Relaxed structures: Cs2AgSbCl6

Shear strain was applied to Cs2AgSbCl6 between [110] and [001]. The strain is the decrease of the right angle between them, in hundredths of a radian. Only the atoms relaxed in the strained cells.

Cs2AgSbCl6 (Fm-3m), relaxed in TPSS (VASP):
{"group": "Fm-3m", "cell": {"a": 10.814}, "sites": [["Ag", "4b", 0, 0, 0.5], ["Cl", "24e", 0, 0, 0.2469], ["Cs", "8c", 0.25, 0.25, 0.25], ["Sb", "4a", 0, 0, 0]]}

Cs2AgSbCl6 (Fm-3m), relaxed in BLYP (SIESTA):
{"group": "Fm-3m", "cell": {"a": 11.113}, "sites": [["Ag", "4b", 0, 0, 0.5], ["Cl", "24e", 0, 0, 0.2465], ["Cs", "8c", 0.25, 0.25, 0.25], ["Sb", "4a", 0, 0, 0]]}

Cs2AgSbCl6 (Fm-3m), +1.8% shear strain between [110] and [001], relaxed in PBEsol (VASP):
{"group": "C2/m", "cell": {"a": 12.831, "b": 7.471, "c": 7.472, "beta": 124.58}, "sites": [["Ag", "2d", 0, 0.5, 0.5], ["Cl", "4i", 0.2497, 0, 0.2486], ["Cl", "8j", 0.0006, 0.2497, 0.7508], ["Cs", "4i", 0.25, 0.5, 0.2513], ["Sb", "2a", 0, 0, 0]]}

Cs2AgSbCl6 (Fm-3m), +1.8% shear strain between [110] and [001], relaxed in TPSS (VASP):
{"group": "C2/m", "cell": {"a": 13.134, "b": 7.648, "c": 7.648, "beta": 124.58}, "sites": [["Ag", "2d", 0, 0.5, 0.5], ["Cl", "4i", 0.2469, 0, 0.2456], ["Cl", "8j", 0.0006, 0.2469, 0.7537], ["Cs", "4i", 0.25, 0, 0.749], ["Sb", "2a", 0, 0, 0]]}

Cs2AgSbCl6 (Fm-3m), +1.8% shear strain between [110] and [001], relaxed in BLYP (SIESTA):
{"group": "C2/m", "cell": {"a": 13.496, "b": 7.859, "c": 7.859, "beta": 124.58}, "sites": [["Ag", "2d", 0, 0.5, 0.5], ["Cl", "4i", 0.2465, 0, 0.2452], ["Cl", "8j", 0.0007, 0.2465, 0.7541], ["Cs", "4i", 0.2499, 0.5, 0.2508], ["Sb", "2a", 0, 0, 0]]}

Cs2AgSbCl6 (Fm-3m), +3.6% shear strain between [110] and [001], relaxed in PBEsol (VASP):
{"group": "C2/m", "cell": {"a": 12.721, "b": 7.471, "c": 7.473, "beta": 123.88}, "sites": [["Ag", "2d", 0, 0.5, 0.5], ["Cl", "4i", 0.2497, 0, 0.2474], ["Cl", "8j", 0.0012, 0.2497, 0.7514], ["Cs", "4i", 0.25, 0.5, 0.2526], ["Sb", "2a", 0, 0, 0]]}

Cs2AgSbCl6 (Fm-3m), +3.6% shear strain between [110] and [001], relaxed in TPSS (VASP):
{"group": "C2/m", "cell": {"a": 13.022, "b": 7.648, "c": 7.649, "beta": 123.88}, "sites": [["Ag", "2d", 0, 0.5, 0.5], ["Cl", "4i", 0.2469, 0, 0.2442], ["Cl", "8j", 0.0013, 0.2469, 0.7543], ["Cs", "4i", 0.25, 0.5, 0.252], ["Sb", "2a", 0, 0, 0]]}

Cs2AgSbCl6 (Fm-3m), +3.6% shear strain between [110] and [001], relaxed in BLYP (SIESTA):
{"group": "C2/m", "cell": {"a": 13.381, "b": 7.859, "c": 7.86, "beta": 123.88}, "sites": [["Ag", "2d", 0, 0.5, 0.5], ["Cl", "4i", 0.2465, 0, 0.2438], ["Cl", "8j", 0.0013, 0.2465, 0.7547], ["Cs", "4i", 0.25, 0, 0.748], ["Sb", "2a", 0, 0, 0]]}

Cs2AgSbCl6 (Fm-3m), +5.4% shear strain between [110] and [001], relaxed in PBEsol (VASP):
{"group": "C2/m", "cell": {"a": 12.612, "b": 7.471, "c": 7.474, "beta": 123.19}, "sites": [["Ag", "2d", 0, 0.5, 0.5], ["Cl", "4i", 0.2497, 0, 0.2462], ["Cl", "8j", 0.0018, 0.2497, 0.7519], ["Cs", "4i", 0.2499, 0.5, 0.2539], ["Sb", "2a", 0, 0, 0]]}

Cs2AgSbCl6 (Fm-3m), +5.4% shear strain between [110] and [001], relaxed in PBE (GPAW):
{"group": "C2/m", "cell": {"a": 12.938, "b": 7.664, "c": 7.667, "beta": 123.19}, "sites": [["Ag", "2d", 0, 0.5, 0.5], ["Cl", "4i", 0.2466, 0, 0.2427], ["Cl", "8j", 0.0019, 0.2466, 0.7551], ["Cs", "4i", 0.2498, 0.5, 0.2533], ["Sb", "2a", 0, 0, 0]]}

Cs2AgSbCl6 (Fm-3m), +5.4% shear strain between [110] and [001], relaxed in TPSS (VASP):
{"group": "C2/m", "cell": {"a": 12.91, "b": 7.648, "c": 7.651, "beta": 123.19}, "sites": [["Ag", "2d", 0, 0.5, 0.5], ["Cl", "4i", 0.2469, 0, 0.2428], ["Cl", "8j", 0.0019, 0.2469, 0.7549], ["Cs", "4i", 0.2498, 0.5, 0.2529], ["Sb", "2a", 0, 0, 0]]}

Cs2AgSbCl6 (Fm-3m), +5.4% shear strain between [110] and [001], relaxed in BLYP (SIESTA):
{"group": "C2/m", "cell": {"a": 13.265, "b": 7.859, "c": 7.861, "beta": 123.19}, "sites": [["Ag", "2d", 0, 0.5, 0.5], ["Cl", "4i", 0.2465, 0, 0.2424], ["Cl", "8j", 0.002, 0.2465, 0.7554], ["Cs", "4i", 0.2497, 0.5, 0.2527], ["Sb", "2a", 0, 0, 0]]}
